Relaxed structures: Cu2Ga2SeTe3

In Cu2Ga2SeTe3, a fraction x of the Ga atoms was replaced by Al. Every composition used one cell of 16 atoms with 4 of these sites, and the atoms and the lattice relaxed.

Cu2Ga2SeTe3 (Cm), relaxed in PBEsol (VASP):
{"group": "Cm", "cell": {"a": 11.731, "b": 8.363, "c": 8.328, "beta": 90.25}, "sites": [["Cu", "2a", 0.0102, 0, 0.8713], ["Cu", "2a", 0.0135, 0.5, 0.374], ["Cu", "4b", 0.2421, 0.2373, 0.6353], ["Ga", "2a", 0.0097, 0.5, 0.884], ["Ga", "2a", 0.01, 0, 0.4108], ["Ga", "4b", 0.2621, 0.2605, 0.1373], ["Se", "2a", 0.1308, 0.5, 0.1381], ["Se", "2a", 0.1316, 0, 0.6428], ["Te", "2a", 0.1271, 0, 0.1321], ["Te", "2a", 0.135, 0.5, 0.6282], ["Te", "4b", 0.3801, 0.2574, 0.8725], ["Te", "4b", 0.3821, 0.2402, 0.4007]]}

Cu4AlGa3Se2Te6 (P1), relaxed in PBEsol (VASP):
16
Lattice="6.5679 -2.9701 -0.0161 3.9233 2.945 5.2663 -2.6136 -5.8959 5.2764" pbc="T T T"
Al 4.515 -3 0.727
Se 5.231 -1.604 2.652
Ga 3.207 -0.178 3.228
Te 1.221 -1.61 4.109
Cu 5.847 -3.002 4.521
Te 3.91 -4.497 5.22
Te 3.963 1.388 5.296
Cu 2.083 -2.98 6.091
Te 0.064 -4.492 6.504
Te 6.534 -1.719 6.619
Ga 4.568 -5.998 7.224
Ga 4.47 -0.262 7.384
Se 2.584 -1.62 7.964
Cu 7.385 -3.143 8.576
Te 5.27 -4.433 9.224
Cu 3.263 -2.972 9.801

Cu2AlGaSeTe3 (Cm), relaxed in PBEsol (VASP):
{"group": "Cm", "cell": {"a": 11.717, "b": 8.373, "c": 8.327, "beta": 90.35}, "sites": [["Al", "2a", 0.2509, 0.5, 0.1123], ["Al", "2a", 0.251, 0, 0.5885], ["Cu", "2a", 0.2505, 0.5, 0.6269], ["Cu", "2a", 0.2534, 0, 0.129], ["Cu", "4b", 0.021, 0.2377, 0.3653], ["Ga", "4b", 0.4999, 0.2403, 0.8634], ["Se", "2a", 0.1318, 0, 0.3577], ["Se", "2a", 0.1319, 0.5, 0.8629], ["Te", "2a", 0.1294, 0.5, 0.3712], ["Te", "2a", 0.136, 0, 0.8673], ["Te", "4b", 0.3803, 0.2582, 0.5995], ["Te", "4b", 0.3818, 0.2444, 0.1276]]}

Cu4Al3GaSe2Te6 (P1), relaxed in PBEsol (VASP):
16
Lattice="6.5521 -2.9682 -0.0212 3.9127 2.9496 5.2803 -2.6092 -5.8872 5.2824" pbc="T T T"
Se 5.218 -1.584 2.659
Al 3.243 -0.176 3.239
Te 1.241 -1.604 4.082
Cu 5.847 -2.988 4.534
Te 3.912 -4.483 5.25
Te 3.957 1.386 5.308
Ga 8.372 -0.066 5.957
Cu 2.072 -2.967 6.096
Te 0.045 -4.48 6.543
Te 6.498 -1.729 6.641
Al 4.521 -6.004 7.25
Al 4.439 -0.257 7.393
Se 2.587 -1.61 7.975
Cu 7.382 -3.12 8.605
Te 5.251 -4.406 9.214
Cu 3.262 -2.954 9.824

Cu2Al2SeTe3 (Cm), relaxed in PBEsol (VASP):
{"group": "Cm", "cell": {"a": 11.715, "b": 8.367, "c": 8.328, "beta": 90.32}, "sites": [["Al", "2a", 0.0109, 0.5, 0.885], ["Al", "2a", 0.0111, 0, 0.4132], ["Al", "4b", 0.2622, 0.2613, 0.1367], ["Cu", "2a", 0.0096, 0, 0.8706], ["Cu", "2a", 0.0126, 0.5, 0.3743], ["Cu", "4b", 0.241, 0.2378, 0.6346], ["Se", "2a", 0.1312, 0, 0.6423], ["Se", "2a", 0.1326, 0.5, 0.1361], ["Te", "2a", 0.1276, 0, 0.1339], ["Te", "2a", 0.134, 0.5, 0.6289], ["Te", "4b", 0.3803, 0.2555, 0.8737], ["Te", "4b", 0.382, 0.2423, 0.3991]]}
